Relaxed structures: W2SeTe3

The Se and Te atoms of W2SeTe3 were arranged in different patterns on the sites that they share. All patterns used one cell of 12 atoms with 8 of these sites, and the atoms and the lattice relaxed.

W2SeTe3 (P3m1), P3m1 order with 20% unlike pairs, relaxed in PBE+D3(BJ) (VASP):
{"group": "P3m1", "cell": {"a": 3.443, "c": 13.498}, "sites": [["Se", "1a", 0, 0, 0.1205], ["Te", "1a", 0, 0, 0.378], ["Te", "1c", "2/3", "1/3", 0.6168], ["Te", "1c", "2/3", "1/3", 0.8909], ["W", "1a", 0, 0, 0.7537], ["W", "1c", "2/3", "1/3", 0.24]]}

W2SeTe3 (P-3m1), P-3m1 order with 5% unlike pairs, relaxed in PBE+D3(BJ) (VASP):
{"group": "P-3m1", "cell": {"a": 3.443, "c": 27.021}, "sites": [["Se", "2d", "1/3", "2/3", 0.4445], ["Te", "2d", "1/3", "2/3", 0.3159], ["Te", "2d", "1/3", "2/3", 0.8035], ["Te", "2d", "1/3", "2/3", 0.9405], ["W", "2d", "1/3", "2/3", 0.128], ["W", "2d", "1/3", "2/3", 0.6152]]}
